Magnetic moments of Nd2Cr17B3 (R-3m)

The starting structure is that of Y2Fe17C3 (R-3m), with Y replaced by Nd, Fe replaced by Cr, and C replaced by B.

VASP relaxed the atoms and the lattice in PBE, with PBE PAW potentials (B, Cr_pv, Nd_3), a 520 eV cutoff, Gaussian smearing of 0.1 eV and 4×4×4 k-points along the computed cell's own vectors. The spins are collinear and spin–orbit coupling is left out, so no moment has an orbital part. An atom's moment is the part within a sphere round it, so the atoms' moments needn't add up to the cell's.

Computing times, on virtual CPUs of a shared server
Method | k-points | Work | Runs | Total CPU time
PBE (VASP) | 4×4×4 | 1 cell of 22 atoms, relaxed | 3 | 92 min
A total includes any relaxation, mostly from another method's geometry, and further runs for band edges, spin states, other properties or references, whose cells and meshes can differ.

The 4f electrons of Nd are frozen in the core, as in Nd³⁺, so no computed moment includes theirs. By Hund's rules the free ion has 3.27 μB, from spin and orbit together, and a crystal's field can lower that. The PBE formation energy is against the pure elements, each relaxed by the same method, and has no fitted corrections. In a test on known compounds, such values lay typically 0.05 eV per atom from measured enthalpies, and over 0.18 in one case of ten.

Net spin moment of the 22-atom cell, without the 4f electrons of Nd: PBE gives 0.00 μB
Formation energy: PBE gives 0.160 eV/atom
Volume: PBE gives 13.16 Å³ per atom

In PBE the state given has no atom with a moment of 0.1 μB or more, and no gap or one of under 0.1 eV. Its spins started with sizes of 3 μB on Cr. The crystal was relaxed from a start with parallel spins. No antiparallel start was tried, and one might keep its moments. The relaxation kept the symmetry of the atoms and their starting spins. Any distortions of under 0.02 Å were then averaged out.

As the formation energy is positive, the crystal is unstable against its elements in this method.

The crystal is trigonal (R-3m). Its 22-atom cell in POSCAR format:
Nd2Cr17B3
1.0
4.4588 2.5743 4.2028
-4.4588 2.5743 4.2028
0 -5.1486 4.2028
B Cr Nd
3 17 2
Direct
0.5 0.5 0
0.5 0 0.5
0 0.5 0.5
0 0 0.5
0 0.5 0
0.5 0 0
0.2761 0.7239 0
0.7239 0 0.2761
0 0.2761 0.7239
0.2761 0 0.7239
0 0.7239 0.2761
0.7239 0.2761 0
0.3272 0.3272 0.866
0.3272 0.866 0.3272
0.866 0.3272 0.3272
0.6728 0.6728 0.134
0.6728 0.134 0.6728
0.134 0.6728 0.6728
0.9046 0.9046 0.9046
0.0954 0.0954 0.0954
0.6475 0.6475 0.6475
0.3525 0.3525 0.3525

Spin moments in μB, without the 4f electrons of Nd, in the same order of atoms:
PBE: 0.00 0.00 0.00 0.00 0.00 0.00 0.00 0.00 0.00 0.00 0.00 0.00 0.00 0.00 0.00 0.00 0.00 0.00 0.00 0.00 0.00 0.00